Relaxed structures: As2SSe2

Hydrostatic pressure was applied to As2SSe2. The atoms and the lattice relaxed at each pressure.

As2SSe2 (R-3m), relaxed in r2SCAN+D3(BJ) (VASP):
{"group": "R-3m", "cell": {"a": 3.71, "c": 27.639}, "sites": [["As", "6c", 0, 0, 0.3923], ["S", "3a", 0, 0, 0], ["Se", "6c", 0, 0, 0.2211]]}

As2SSe2 (R-3m), relaxed in LDA (VASP):
{"group": "R-3m", "cell": {"a": 3.691, "c": 26.486}, "sites": [["As", "6c", 0, 0, 0.3938], ["S", "3a", 0, 0, 0], ["Se", "6c", 0, 0, 0.217]]}

As2SSe2 (R-3m), relaxed in HSE06+D3(BJ) (VASP):
{"group": "R-3m", "cell": {"a": 3.656, "c": 26.739}, "sites": [["As", "6c", 0, 0, 0.3934], ["S", "3a", 0, 0, 0], ["Se", "6c", 0, 0, 0.2186]]}

As2SSe2 (R-3m), relaxed in PBEsol+D3(BJ) (SIESTA):
{"group": "R-3m", "cell": {"a": 3.72, "c": 26.279}, "sites": [["As", "6c", 0, 0, 0.3945], ["S", "3a", 0, 0, 0], ["Se", "6c", 0, 0, 0.2149]]}

As2SSe2 (R-3m), at 2 GPa, relaxed in r2SCAN+D3(BJ) (VASP):
{"group": "R-3m", "cell": {"a": 3.682, "c": 26.831}, "sites": [["As", "6c", 0, 0, 0.3935], ["S", "3a", 0, 0, 0], ["Se", "6c", 0, 0, 0.2182]]}

As2SSe2 (R-3m), at 2 GPa, relaxed in rev-vdW-DF2 (Quantum ESPRESSO):
{"group": "R-3m", "cell": {"a": 3.724, "c": 26.662}, "sites": [["As", "6c", 0, 0, 0.3944], ["S", "3a", 0, 0, 0], ["Se", "6c", 0, 0, 0.2162]]}

As2SSe2 (R-3m), at 2 GPa, relaxed in LDA (VASP):
{"group": "R-3m", "cell": {"a": 3.667, "c": 25.883}, "sites": [["As", "6c", 0, 0, 0.3948], ["S", "3a", 0, 0, 0], ["Se", "6c", 0, 0, 0.2147]]}

As2SSe2 (R-3m), at 2 GPa, relaxed in HSE06+D3(BJ) (VASP):
{"group": "R-3m", "cell": {"a": 3.631, "c": 26.154}, "sites": [["As", "6c", 0, 0, 0.3942], ["S", "3a", 0, 0, 0], ["Se", "6c", 0, 0, 0.2165]]}

As2SSe2 (R-3m), at 2 GPa, relaxed in PBEsol+D3(BJ) (SIESTA):
{"group": "R-3m", "cell": {"a": 3.693, "c": 25.841}, "sites": [["As", "6c", 0, 0, 0.395], ["S", "3a", 0, 0, 0], ["Se", "6c", 0, 0, 0.2134]]}

As2SSe2 (R-3m), at 4 GPa, relaxed in r2SCAN+D3(BJ) (VASP):
{"group": "R-3m", "cell": {"a": 3.658, "c": 26.324}, "sites": [["As", "6c", 0, 0, 0.3942], ["S", "3a", 0, 0, 0], ["Se", "6c", 0, 0, 0.2165]]}

As2SSe2 (R-3m), at 4 GPa, relaxed in rev-vdW-DF2 (Quantum ESPRESSO):
{"group": "R-3m", "cell": {"a": 3.697, "c": 26.17}, "sites": [["As", "6c", 0, 0, 0.3951], ["S", "3a", 0, 0, 0], ["Se", "6c", 0, 0, 0.2145]]}

As2SSe2 (R-3m), at 4 GPa, relaxed in LDA (VASP):
{"group": "R-3m", "cell": {"a": 3.643, "c": 25.524}, "sites": [["As", "6c", 0, 0, 0.3952], ["S", "3a", 0, 0, 0], ["Se", "6c", 0, 0, 0.2134]]}

As2SSe2 (R-3m), at 4 GPa, relaxed in HSE06+D3(BJ) (VASP):
{"group": "R-3m", "cell": {"a": 3.608, "c": 25.754}, "sites": [["As", "6c", 0, 0, 0.3947], ["S", "3a", 0, 0, 0], ["Se", "6c", 0, 0, 0.2152]]}

As2SSe2 (R-3m), at 4 GPa, relaxed in PBEsol+D3(BJ) (SIESTA):
{"group": "R-3m", "cell": {"a": 3.667, "c": 25.552}, "sites": [["As", "6c", 0, 0, 0.3953], ["S", "3a", 0, 0, 0], ["Se", "6c", 0, 0, 0.2125]]}

As2SSe2 (R-3m), at 8 GPa, relaxed in r2SCAN+D3(BJ) (VASP):
{"group": "R-3m", "cell": {"a": 3.614, "c": 25.645}, "sites": [["As", "6c", 0, 0, 0.3949], ["S", "3a", 0, 0, 0], ["Se", "6c", 0, 0, 0.2143]]}

As2SSe2 (R-3m), at 8 GPa, relaxed in rev-vdW-DF2 (Quantum ESPRESSO):
{"group": "R-3m", "cell": {"a": 3.65, "c": 25.544}, "sites": [["As", "6c", 0, 0, 0.3957], ["S", "3a", 0, 0, 0], ["Se", "6c", 0, 0, 0.2125]]}

As2SSe2 (R-3m), at 8 GPa, relaxed in LDA (VASP):
{"group": "R-3m", "cell": {"a": 3.599, "c": 25.033}, "sites": [["As", "6c", 0, 0, 0.3956], ["S", "3a", 0, 0, 0], ["Se", "6c", 0, 0, 0.2118]]}

As2SSe2 (R-3m), at 8 GPa, relaxed in HSE06+D3(BJ) (VASP):
{"group": "R-3m", "cell": {"a": 3.567, "c": 25.279}, "sites": [["As", "6c", 0, 0, 0.3951], ["S", "3a", 0, 0, 0], ["Se", "6c", 0, 0, 0.2138]]}

As2SSe2 (R-3m), at 8 GPa, relaxed in PBEsol+D3(BJ) (SIESTA):
{"group": "R-3m", "cell": {"a": 3.621, "c": 25.146}, "sites": [["As", "6c", 0, 0, 0.3955], ["S", "3a", 0, 0, 0], ["Se", "6c", 0, 0, 0.2113]]}
